Relaxed structures: La5PtZn4

Films of La5PtZn4 were cut with (110) or (101) faces. Each has the bulk's composition, and bare surfaces. Indices refer to the conventional cell of the ordered crystal (P4/mmm). On the cubic axes of the simpler crystal in which Zn and Pt aren't told apart, (110) is of the type {110} and (101) is of the type {510}. The in-plane lattice was held at the bulk's, and all atoms relaxed.

La5PtZn4 (P4/mmm), relaxed in PBEsol:
{"group": "P4/mmm", "cell": {"a": 3.683, "c": 18.313}, "sites": [["La", "1a", 0, 0, 0], ["La", "2g", 0, 0, 0.2018], ["La", "2g", 0, 0, 0.4068], ["Pt", "1d", 0.5, 0.5, 0.5], ["Zn", "2h", 0.5, 0.5, 0.101], ["Zn", "2h", 0.5, 0.5, 0.3006]]}

The (110) surface of La5PtZn4 (P4/mmm), 10.5 Å film, relaxed in r2SCAN:
40
Lattice="18.6363 0 0 0 5.2896 0 0 0 20.8498" pbc="T T F"
La 0 2.645 6.378
La 3.753 2.645 6.377
La 14.883 2.645 6.377
La 7.586 2.645 6.46
La 11.05 2.645 6.46
Zn 1.865 0 6.721
Zn 5.532 0 6.72
Zn 13.104 0 6.72
Zn 16.771 0 6.721
Pt 9.318 0 6.862
Zn 1.856 2.645 8.819
Pt 9.318 2.645 8.841
Zn 16.78 2.645 8.819
Zn 5.519 2.645 8.878
Zn 13.117 2.645 8.878
La 7.542 0 9.211
La 11.094 0 9.211
La 0 0 9.343
La 3.705 0 9.308
La 14.932 0 9.308
La 0 2.645 11.507
La 3.705 2.645 11.542
La 14.932 2.645 11.542
La 7.542 2.645 11.639
La 11.094 2.645 11.639
Zn 1.856 0 12.031
Zn 5.519 0 11.972
Pt 9.318 0 12.008
Zn 13.117 0 11.972
Zn 16.78 0 12.031
Pt 9.318 2.645 13.988
Zn 1.865 2.645 14.129
Zn 5.532 2.645 14.13
Zn 13.104 2.645 14.13
Zn 16.771 2.645 14.129
La 7.586 0 14.39
La 11.05 0 14.39
La 0 0 14.472
La 3.753 0 14.473
La 14.883 0 14.473

The (110) surface of La5PtZn4 (P4/mmm), 10.5 Å film, relaxed in PBEsol:
40
Lattice="18.314 0 0 0 5.2087 0 0 0 20.8498" pbc="T T F"
La 0 2.604 6.405
La 3.674 2.604 6.414
La 14.64 2.604 6.414
La 7.449 2.604 6.492
La 10.865 2.604 6.492
Zn 1.815 0 6.795
Zn 5.441 0 6.796
Zn 12.873 0 6.796
Zn 16.499 0 6.795
Pt 9.157 0 6.914
Zn 1.819 2.604 8.826
Zn 16.495 2.604 8.826
Zn 5.425 2.604 8.88
Pt 9.157 2.604 8.859
Zn 12.889 2.604 8.88
La 3.64 0 9.339
La 7.41 0 9.258
La 10.904 0 9.258
La 14.674 0 9.339
La 0 0 9.378
La 0 2.604 11.472
La 3.64 2.604 11.511
La 14.674 2.604 11.511
La 7.41 2.604 11.592
La 10.904 2.604 11.592
Zn 1.819 0 12.024
Zn 5.425 0 11.97
Pt 9.157 0 11.991
Zn 12.889 0 11.97
Zn 16.495 0 12.024
Pt 9.157 2.604 13.936
Zn 1.815 2.604 14.055
Zn 5.441 2.604 14.054
Zn 12.873 2.604 14.054
Zn 16.499 2.604 14.055
La 0 0 14.445
La 3.674 0 14.436
La 7.449 0 14.358
La 10.865 0 14.358
La 14.64 0 14.436

The (101) surface of La5PtZn4 (P4/mmm), 14.5 Å film, relaxed in r2SCAN:
40
Lattice="19.0078 0 0 0 3.7403 0 0 0 26.8316" pbc="T T F"
Zn 1.571 1.87 6.511
La 10.36 0 6.827
Zn 4.236 1.87 6.849
La 14.167 0 7.682
La 18.137 0 7.769
Pt 9.006 1.87 8.423
La 6.521 0 8.622
La 2.654 0 8.686
Zn 11.882 1.87 8.881
Zn 16.12 1.87 9.359
Zn 0.295 1.87 9.979
Zn 4.578 1.87 10.515
La 9.802 0 10.65
La 13.735 0 10.805
Pt 7.337 1.87 10.939
La 17.394 0 11.704
La 2.156 0 12.079
Zn 11.736 1.87 12.601
La 5.945 0 12.68
Zn 15.043 1.87 13.116
Zn 0.182 1.87 13.715
La 9.281 0 14.151
Zn 3.49 1.87 14.23
La 13.07 0 14.753
La 16.84 0 15.127
Pt 7.888 1.87 15.892
La 1.49 0 16.027
La 5.423 0 16.182
Zn 10.648 1.87 16.316
Zn 14.931 1.87 16.853
Zn 18.113 1.87 17.472
Zn 3.343 1.87 17.95
La 12.571 0 18.145
La 8.704 0 18.21
Pt 6.219 1.87 18.409
La 1.059 0 19.149
La 16.097 0 19.063
La 4.866 0 20.004
Zn 10.99 1.87 19.983
Zn 13.654 1.87 20.321

The (101) surface of La5PtZn4 (P4/mmm), 14.5 Å film, relaxed in PBEsol:
40
Lattice="18.6806 0 0 0 3.6831 0 0 0 26.8316" pbc="T T F"
Zn 1.526 1.842 6.639
La 10.175 0 6.904
Zn 4.187 1.842 6.989
La 13.948 0 7.762
La 17.795 0 7.814
Pt 8.843 1.842 8.521
La 2.601 0 8.81
La 6.396 0 8.752
Zn 11.677 1.842 8.939
Zn 15.866 1.842 9.476
Zn 0.243 1.842 10.013
Zn 4.493 1.842 10.631
La 9.666 0 10.716
La 13.501 0 10.836
Pt 7.243 1.842 11.042
La 17.093 0 11.771
La 2.097 0 12.069
Zn 11.569 1.842 12.63
La 5.851 0 12.784
Zn 14.768 1.842 13.093
Zn 0.195 1.842 13.738
La 9.112 0 14.047
Zn 3.394 1.842 14.202
La 12.866 0 14.763
La 16.551 0 15.06
Pt 7.721 1.842 15.79
La 1.462 0 15.996
La 5.297 0 16.115
Zn 10.47 1.842 16.2
Zn 14.72 1.842 16.818
Zn 17.778 1.842 17.356
Zn 3.286 1.842 17.893
La 12.363 0 18.022
La 8.567 0 18.08
Pt 6.12 1.842 18.311
La 15.849 0 19.018
La 1.015 0 19.07
Zn 10.776 1.842 19.843
La 4.788 0 19.928
Zn 13.438 1.842 20.193
